Relaxed structures: NbWReS6

A uniaxial stress strained a sheet of NbWReS6 in its plane, at right angles to a shortest lattice vector. Positive strain is tensile. The atoms and the rest of the lattice relaxed, so that the only stress is the imposed one.

A sheet of NbWReS6, -1% uniaxial strain in its plane, at right angles to a shortest lattice vector, relaxed in PBE (Quantum ESPRESSO):
9
Lattice="8.241 -1.6078 0 0 3.2156 0 0 0 16.2047" pbc="T T F"
S 7.35 0 6.536
S 4.634 1.608 6.494
S 1.797 0 6.552
Nb 3.691 0 8.103
Re 0.897 1.608 8.103
W 6.444 1.608 8.103
S 1.797 0 9.654
S 7.35 0 9.67
S 4.634 1.608 9.712

A sheet of NbWReS6, -0.5% uniaxial strain in its plane, at right angles to a shortest lattice vector, relaxed in PBE (Quantum ESPRESSO):
9
Lattice="8.2827 -1.6057 0 0 3.2113 0 0 0 16.2047" pbc="T T F"
S 7.388 0 6.538
S 4.658 1.606 6.496
S 1.807 0 6.554
Nb 3.708 0 8.103
Re 0.9 1.606 8.103
W 6.475 1.606 8.103
S 1.807 0 9.652
S 7.388 0 9.668
S 4.658 1.606 9.71

A sheet of NbWReS6, +0.5% uniaxial strain in its plane, at right angles to a shortest lattice vector, relaxed in PBE (Quantum ESPRESSO):
9
Lattice="8.3659 -1.6017 0 0 3.2034 0 0 0 16.2047" pbc="T T F"
S 7.464 0 6.542
S 4.708 1.602 6.5
S 1.825 0 6.559
Nb 3.744 0 8.103
Re 0.906 1.602 8.103
W 6.536 1.602 8.103
S 1.825 0 9.647
S 7.464 0 9.664
S 4.708 1.602 9.706

A sheet of NbWReS6, +1% uniaxial strain in its plane, at right angles to a shortest lattice vector, relaxed in PBE (Quantum ESPRESSO):
9
Lattice="8.4075 -1.5999 0 0 3.1998 0 0 0 16.2047" pbc="T T F"
S 7.501 0 6.544
S 4.733 1.6 6.502
S 1.834 0 6.561
Nb 3.762 0 8.103
Re 0.909 1.6 8.103
W 6.567 1.6 8.103
S 1.834 0 9.645
S 7.501 0 9.662
S 4.733 1.6 9.704

A sheet of NbWReS6, +1% uniaxial strain in its plane, at right angles to a shortest lattice vector, other dimensions held, relaxed in PBE (Quantum ESPRESSO):
9
Lattice="8.4075 -1.6036 0 0 3.2073 0 0 0 16.2047" pbc="T T F"
S 7.501 0 6.545
S 4.733 1.604 6.503
S 1.834 0 6.562
Nb 3.762 0 8.103
Re 0.91 1.604 8.103
W 6.568 1.604 8.103
S 1.834 0 9.644
S 7.501 0 9.661
S 4.733 1.604 9.703
